Relaxed structures: SiGe

Biaxial strain was applied to SiGe in the (100) plane. Positive strain is tensile. Indices refer to the conventional cell of the ordered crystal (Pmma). On the cubic axes of the simpler crystal in which Ge and Si aren't told apart, (100) is of the type {110}. The atoms and the rest of the lattice relaxed, so that the only stress is the imposed one.

SiGe (Pmma), -2.4% biaxial strain in the (100) plane, relaxed in PBE (GPAW):
{"group": "Pmma", "cell": {"a": 4.013, "b": 3.879, "c": 5.471}, "sites": [["Ge", "2e", 0.25, 0, 0.8712], ["Si", "2f", 0.25, 0.5, 0.6163]]}

SiGe (Pmma), -1.2% biaxial strain in the (100) plane, relaxed in PBE (GPAW):
{"group": "Pmma", "cell": {"a": 3.988, "b": 3.927, "c": 5.539}, "sites": [["Ge", "2e", 0.25, 0, 0.8698], ["Si", "2f", 0.25, 0.5, 0.6177]]}

SiGe (Pmma), +1.2% biaxial strain in the (100) plane, relaxed in PBE (GPAW):
{"group": "Pmma", "cell": {"a": 3.945, "b": 4.022, "c": 5.673}, "sites": [["Ge", "2e", 0.25, 0, 0.8676], ["Si", "2f", 0.25, 0.5, 0.6198]]}

SiGe (Pmma), +2.4% biaxial strain in the (100) plane, relaxed in PBE (GPAW):
{"group": "Pmma", "cell": {"a": 3.929, "b": 4.07, "c": 5.74}, "sites": [["Ge", "2e", 0.25, 0, 0.8668], ["Si", "2f", 0.25, 0.5, 0.6205]]}

SiGe (Pmma), +2.4% biaxial strain in the (100) plane, other dimensions held, relaxed in PBE (GPAW):
{"group": "Pmma", "cell": {"a": 3.965, "b": 4.07, "c": 5.74}, "sites": [["Ge", "2e", 0.25, 0, 0.8674], ["Si", "2f", 0.25, 0.5, 0.62]]}
